Relaxed structures: Na4TcO5

One point defect at a time was put into Na4TcO5: O vacancy (5-fold site); Na vacancy. The perfect cell has 30 atoms. Its lattice was held, and the atoms relaxed.

A neutral O vacancy (5-fold site) in Na4TcO5 (I4), 30-atom cell, relaxed in r2SCAN:
{"group": "I4", "cell": {"a": 7.079, "c": 14.968}, "sites": [["Na", "8c", 0.092, 0.3045, 0.3346], ["Na", "8c", 0.0929, 0.3026, 0.6743], ["Na", "8c", 0.0937, 0.3045, 0.0051], ["O", "2a", 0, 0, 0.0369], ["O", "2a", 0, 0, 0.3671], ["O", "8c", 0.0817, 0.2457, 0.5181], ["O", "8c", 0.0818, 0.247, 0.1825], ["O", "8c", 0.0827, 0.2516, 0.8405], ["Tc", "2a", 0, 0, 0.1539], ["Tc", "2a", 0, 0, 0.4842], ["Tc", "2a", 0, 0, 0.8331]]}

A neutral O vacancy (5-fold site) in Na4TcO5 (I4), 30-atom cell, relaxed in PBEsol:
{"group": "I4", "cell": {"a": 7.096, "c": 14.989}, "sites": [["Na", "8c", 0.0931, 0.3044, 0.3343], ["Na", "8c", 0.0938, 0.301, 0.6745], ["Na", "8c", 0.0951, 0.3029, 0.0048], ["O", "2a", 0, 0, 0.0373], ["O", "2a", 0, 0, 0.3675], ["O", "8c", 0.0804, 0.2444, 0.5182], ["O", "8c", 0.0809, 0.2466, 0.1821], ["O", "8c", 0.0823, 0.2512, 0.8405], ["Tc", "2a", 0, 0, 0.1549], ["Tc", "2a", 0, 0, 0.4848], ["Tc", "2a", 0, 0, 0.8334]]}

A neutral Na vacancy in Na4TcO5 (I4), 30-atom cell, relaxed in r2SCAN:
29
Lattice="0 7.0795 0 7.0795 0 0 3.5397 3.5397 -7.4842" pbc="T T T"
Tc 7.099 7.017 -7.377
O 7.091 7.07 -5.577
O 8.881 2.994 -5.229
O 2.983 5.264 -5.196
Na 9.224 7.763 -5.192
O 4.121 8.911 -5.221
Na 4.974 6.373 -5.148
O 5.29 4.103 -4.974
Na 7.686 4.935 -4.97
Na 6.45 9.213 -4.968
Tc 3.543 3.54 -4.743
O 3.465 3.504 -2.983
O 1.633 7.643 -2.922
O 5.353 6.52 -2.794
Na 2.834 5.738 -2.666
Na 4.166 1.345 -2.636
O 6.468 1.77 -2.647
O 7.634 5.322 -2.636
Na 5.645 4.203 -2.457
Na 1.373 2.845 -2.418
Tc 7.063 7.09 -2.282
O 3.077 5.113 -0.509
O 7.05 7.097 -0.543
O 4.129 1.863 -0.404
O 1.757 2.989 -0.05
O 5.375 4.122 -0.056
Na 0.75 5.029 -0.057
Na 4.847 6.45 -0.052
Na 6.559 2.171 -0.025

A neutral Na vacancy in Na4TcO5 (I4), 30-atom cell, relaxed in PBEsol:
29
Lattice="0 7.0959 0 7.0959 0 0 3.548 3.548 -7.4945" pbc="T T T"
Tc 7.122 7.038 -7.379
O 7.106 7.09 -5.583
O 4.124 8.952 -5.265
O 8.883 2.995 -5.182
O 2.997 5.257 -5.238
Na 4.99 6.364 -5.176
Na 9.244 7.794 -5.203
Na 7.702 4.948 -4.955
O 5.311 4.113 -4.935
Na 6.46 9.234 -4.945
Tc 3.552 3.548 -4.76
O 3.471 3.509 -2.992
O 1.617 7.646 -2.942
O 5.376 6.548 -2.84
Na 2.826 5.741 -2.667
Na 4.19 1.359 -2.624
O 6.483 1.777 -2.626
O 7.643 5.33 -2.618
Na 5.645 4.222 -2.457
Na 1.382 2.843 -2.439
Tc 7.07 7.104 -2.297
O 7.049 7.108 -0.552
O 3.101 5.126 -0.518
O 4.14 1.873 -0.402
Na 6.574 2.177 -0.053
O 1.778 3.002 -0.062
O 5.382 4.127 -0.053
Na 0.776 5.052 -0.082
Na 4.863 6.462 -0.009
